Relaxed structures: GaAl5As3Sb3

In GaAl5As3Sb3, one Sb atom in 6 (site 1 of 3) was replaced by Si, Se or Sn. All runs used one cell of 24 atoms, in which the atoms and the lattice relaxed.

GaAl5As3Sb3 (Pmm2), relaxed in r2SCAN (VASP):
{"group": "Pmm2", "cell": {"a": 4.192, "b": 4.193, "c": 17.714}, "sites": [["Al", "1a", 0, 0, 0.0071], ["Al", "1a", 0, 0, 0.3139], ["Al", "1a", 0, 0, 0.6725], ["Al", "1d", 0.5, 0.5, 0.1601], ["Al", "1d", 0.5, 0.5, 0.8533], ["As", "1b", 0, 0.5, 0.2368], ["As", "1b", 0, 0.5, 0.9304], ["As", "1c", 0.5, 0, 0.0836], ["Ga", "1d", 0.5, 0.5, 0.4931], ["Sb", "1b", 0, 0.5, 0.5821], ["Sb", "1c", 0.5, 0, 0.4043], ["Sb", "1c", 0.5, 0, 0.7629]]}

GaAl5As3Sb3 (Pmm2), relaxed in PBEsol (VASP):
{"group": "Pmm2", "cell": {"a": 4.189, "b": 4.191, "c": 17.679}, "sites": [["Al", "1a", 0, 0, 0.0071], ["Al", "1a", 0, 0, 0.3141], ["Al", "1a", 0, 0, 0.6723], ["Al", "1d", 0.5, 0.5, 0.1602], ["Al", "1d", 0.5, 0.5, 0.8532], ["As", "1b", 0, 0.5, 0.237], ["As", "1b", 0, 0.5, 0.9303], ["As", "1c", 0.5, 0, 0.0836], ["Ga", "1d", 0.5, 0.5, 0.4931], ["Sb", "1b", 0, 0.5, 0.5818], ["Sb", "1c", 0.5, 0, 0.4046], ["Sb", "1c", 0.5, 0, 0.7627]]}

Si substituting for Sb (site 1 of 3) in GaAl5As3Sb3 (Pmm2), 1 in 6, relaxed in r2SCAN (VASP):
24
Lattice="-4.1268 4.145 0 4.1268 4.145 0 0 -4.145 -17.8113" pbc="T T T"
As -2.063 0 -16.508
As 2.063 0 -16.508
Al -2.186 2.073 -15.115
Al 2.186 2.073 -15.115
Si 0 -2.073 -13.594
Sb 0 2.073 -13.561
Al 0 -0.144 -12.113
Al 0 4.289 -12.113
Sb -2.063 0 -10.438
Sb 2.063 0 -10.438
Ga -2.04 2.073 -8.832
Ga 2.04 2.073 -8.832
Sb 0 6.218 -7.251
Sb 0 2.073 -7.211
Al 0 -0.013 -5.589
Al 0 4.158 -5.589
As -2.063 4.145 -4.211
As 2.063 4.145 -4.211
Al -2.055 2.073 -2.823
Al 2.055 2.073 -2.823
As 0 6.218 -1.469
As 0 2.073 -1.44
Al 0 -0.017 -0.07
Al 0 4.162 -0.07

Si substituting for Sb (site 1 of 3) in GaAl5As3Sb3 (Pmm2), 1 in 6, relaxed in PBEsol (VASP):
24
Lattice="-4.1227 4.142 0 4.1227 4.142 0 0 -4.142 -17.7902" pbc="T T T"
As -2.061 0 -16.482
As 2.061 0 -16.482
Al -2.183 2.071 -15.09
Al 2.183 2.071 -15.09
Si 0 -2.071 -13.575
Sb 0 2.071 -13.537
Al 0 -0.146 -12.096
Al 0 4.288 -12.096
Sb -2.061 0 -10.424
Sb 2.061 0 -10.424
Ga -2.035 2.071 -8.825
Ga 2.035 2.071 -8.825
Sb 0 6.213 -7.255
Sb 0 2.071 -7.207
Al 0 -0.016 -5.59
Al 0 4.158 -5.59
As -2.061 4.142 -4.211
As 2.061 4.142 -4.211
Al -2.051 2.071 -2.823
Al 2.051 2.071 -2.823
As 0 6.213 -1.468
As 0 2.071 -1.435
Al 0 4.16 -0.067
Al 0 8.267 -0.067

Se substituting for Sb (site 1 of 3) in GaAl5As3Sb3 (Pmm2), 1 in 6, relaxed in r2SCAN (VASP):
24
Lattice="-4.1595 4.1648 0 4.1595 4.1648 0 0 -4.1648 -17.6806" pbc="T T T"
As -2.08 0 -16.393
As 2.08 0 -16.393
Al -2.117 2.082 -15.075
Al 2.117 2.082 -15.075
Se 0 -2.082 -13.535
Sb 0 2.082 -13.485
Al 0 -0.057 -11.935
Al 0 4.222 -11.935
Sb -2.08 0 -10.355
Sb 2.08 0 -10.355
Ga -2.065 2.082 -8.743
Ga 2.065 2.082 -8.743
Sb 0 2.082 -7.152
Sb 0 6.247 -7.165
Al 0 -0.007 -5.548
Al 0 4.172 -5.548
As -2.08 4.165 -4.177
As 2.08 4.165 -4.177
Al -2.075 2.082 -2.815
Al 2.075 2.082 -2.815
As 0 6.247 -1.455
As 0 2.082 -1.43
Al 0 -0.016 -0.092
Al 0 4.181 -0.092

Se substituting for Sb (site 1 of 3) in GaAl5As3Sb3 (Pmm2), 1 in 6, relaxed in PBEsol (VASP):
24
Lattice="-4.1563 4.1682 0 4.1563 4.1682 0 0 -4.1682 -17.6344" pbc="T T T"
As -2.078 0 -16.346
As 2.078 0 -16.346
Al -2.112 2.084 -15.029
Al 2.112 2.084 -15.029
Se 0 -2.084 -13.492
Sb 0 2.084 -13.437
Al 0 -0.068 -11.906
Al 0 4.237 -11.906
Sb -2.078 0 -10.321
Sb 2.078 0 -10.321
Ga -2.054 2.084 -8.724
Ga 2.054 2.084 -8.724
Sb 0 6.252 -7.167
Sb 0 2.084 -7.129
Al 0 -0.015 -5.54
Al 0 4.183 -5.54
As -2.078 4.168 -4.17
As 2.078 4.168 -4.17
Al -2.069 2.084 -2.812
Al 2.069 2.084 -2.812
As 0 6.252 -1.458
As 0 2.084 -1.419
Al 0 -0.021 -0.091
Al 0 4.189 -0.091

Sn substituting for Sb (site 1 of 3) in GaAl5As3Sb3 (Pmm2), 1 in 6, relaxed in r2SCAN (VASP):
24
Lattice="-4.1564 4.1606 0 4.1564 4.1606 0 0 -4.1606 -18.0253" pbc="T T T"
As -2.078 0 -16.811
As 2.078 0 -16.811
Al -2.108 2.08 -15.428
Al 2.108 2.08 -15.428
Sn 0 -2.08 -13.739
Sb 0 2.08 -13.743
Al 0 -0.021 -12.088
Al 0 4.182 -12.088
Sb -2.078 0 -10.457
Sb 2.078 0 -10.457
Ga -2.088 2.08 -8.853
Ga 2.088 2.08 -8.853
Sb 0 2.08 -7.276
Sb 0 6.241 -7.257
Al 0 0.005 -5.643
Al 0 4.156 -5.643
As -2.078 4.161 -4.27
As 2.078 4.161 -4.27
Al -2.081 2.08 -2.894
Al 2.081 2.08 -2.894
As 0 2.08 -1.536
As 0 6.241 -1.523
Al 0 0.006 -0.158
Al 0 4.155 -0.158

Sn substituting for Sb (site 1 of 3) in GaAl5As3Sb3 (Pmm2), 1 in 6, relaxed in PBEsol (VASP):
24
Lattice="-4.1491 4.1545 0 4.1491 4.1545 0 0 -4.1545 -18.0089" pbc="T T T"
As -2.075 0 -16.788
As 2.075 0 -16.788
Al -2.104 2.077 -15.404
Al 2.104 2.077 -15.404
Sn 0 -2.077 -13.721
Sb 0 2.077 -13.724
Al 0 -0.022 -12.077
Al 0 4.177 -12.077
Sb -2.075 0 -10.445
Sb 2.075 0 -10.445
Ga -2.086 2.077 -8.849
Ga 2.086 2.077 -8.849
Sb 0 2.077 -7.281
Sb 0 6.232 -7.257
Al 0 0.007 -5.645
Al 0 4.147 -5.645
As -2.075 4.154 -4.271
As 2.075 4.154 -4.271
Al -2.079 2.077 -2.894
Al 2.079 2.077 -2.894
As 0 2.077 -1.536
As 0 6.232 -1.519
Al 0 0.007 -0.155
Al 0 4.147 -0.155
